Relaxed structures: Pt2GeSi

Films of Pt2GeSi with (001) faces were cut to different thicknesses. Each has the bulk's composition, and bare surfaces. Indices refer to the conventional cell of the ordered crystal (P21). The in-plane lattice was held at the bulk's, and all atoms relaxed.

Pt2GeSi (P21), relaxed in PBEsol:
{"group": "P2_1", "cell": {"a": 4.918, "b": 4.63, "c": 5.925, "beta": 113.51}, "sites": [["Ge", "2a", 0.0675, 0.408, 0.1502], ["Pt", "2a", 0.1648, 0.9034, 0.3379], ["Pt", "2a", 0.4184, 0.0986, 0.8326], ["Si", "2a", 0.362, 0.59, 0.6949]]}

The (001) surface of Pt2GeSi (P21), 5.4 Å film, relaxed in PBEsol:
8
Lattice="4.6297 0 0 0 4.9191 0 0 0 16.6719" pbc="T T F"
Si 1.936 0.085 6.791
Pt 2.694 2.544 6.775
Ge 0.389 2.545 7.284
Pt 4.24 0.085 7.383
Pt 1.925 0.085 9.289
Ge 2.704 2.544 9.388
Si 4.251 0.085 9.881
Pt 0.379 2.544 9.897

The (001) surface of Pt2GeSi (P21), 10.9 Å film, relaxed in PBEsol:
16
Lattice="4.6297 0 0 0 4.9191 0 0 0 22.1066" pbc="T T F"
Pt 2.718 2.578 6.684
Si 1.969 0.12 6.776
Ge 0.413 2.58 7.335
Pt 4.263 0.119 7.461
Ge 2.716 2.566 9.209
Pt 1.847 0.117 9.307
Si 4.177 0.103 10.012
Pt 0.417 2.578 10.09
Pt 2.732 0.136 12.016
Si 1.862 2.611 12.095
Pt 4.161 2.597 12.799
Ge 0.401 0.148 12.897
Pt 1.948 2.595 14.645
Ge 2.728 0.134 14.772
Si 4.284 2.594 15.33
Pt 0.403 0.136 15.422

The (001) surface of Pt2GeSi (P21), 16.3 Å film, relaxed in PBEsol:
24
Lattice="4.6297 0 0 0 4.9191 0 0 0 27.5413" pbc="T T F"
Si 1.983 0.147 6.748
Pt 2.725 2.606 6.681
Ge 0.423 2.608 7.342
Pt 4.278 0.147 7.444
Ge 2.723 2.596 9.206
Pt 1.853 0.146 9.291
Si 4.19 0.134 9.987
Pt 0.425 2.607 10.118
Pt 2.744 0.166 11.964
Si 1.869 2.639 12.1
Ge 0.41 0.175 12.945
Pt 4.154 2.627 12.856
Ge 2.725 0.164 14.596
Pt 1.839 2.631 14.686
Si 4.184 2.619 15.442
Pt 0.429 0.174 15.577
Pt 2.74 2.651 17.423
Si 1.875 0.205 17.555
Pt 4.168 0.193 18.25
Ge 0.408 2.662 18.335
Pt 1.963 0.192 20.098
Ge 2.738 2.651 20.199
Si 4.298 0.192 20.793
Pt 0.41 2.653 20.86
